Monoclinic Hf2Zr2Pd3PtSi4 from first principles

Hf2Zr2Pd3PtSi4 was modelled from HfZrPt2Si2 (Pmc21; itself made from HfPtSi by substitution) by replacing 75% of the Pt by Pd in an ordered pattern.

VASP relaxed the cell in PBEsol, with PBE PAW potentials (Si, Zr_sv, Pd, Hf_pv, Pt), a 450 eV cutoff, Gaussian smearing of 0.02 eV. A copy was also relaxed with the machine-learned potential MACE-MPA-0.

Computing times, on virtual CPUs of a shared server
Method | k-points | One run
PBEsol (VASP) | 6×3×4 | 3.7 min on 1 CPU
MACE-MPA-0 | n/a | under 1 s on 1 CPU
One run is the wall time to compute the 12-atom cell from scratch, at fixed geometry with those k-points, plus any analysis of its bands, orbitals and charges, which differs between methods.

The crystal is monoclinic, Pm (No. 6), with a = 6.555 Å, b = 3.862 Å, c = 7.540 Å, β = 90.1°. Its sites are Si 1b (0.739, 1/2, 0.127), 1b (0.239, 1/2, 0.874), 1a (0.262, 0, 0.373), 1a (0.761, 0, 0.626); Zr 1b (0.975, 1/2, 0.430), 1b (0.473, 1/2, 0.572); Hf 1a (0.527, 0, 0.928), 1a (0.026, 0, 0.070); Pd 1b (0.357, 1/2, 0.186), 1a (0.143, 0, 0.690), 1a (0.643, 0, 0.309); Pt 1b (0.856, 1/2, 0.815).

Property | PBEsol | MACE-MPA-0
Formation energy (eV/atom) | −1.099 | −1.025
Volume per atom (Å³) | 15.91 | 16.44
Bulk modulus (GPa) | n/a | 176

It has no band gap in PBEsol.

At 0 K, MACE-MPA-0 finds no imaginary vibration in a supercell of 48 atoms.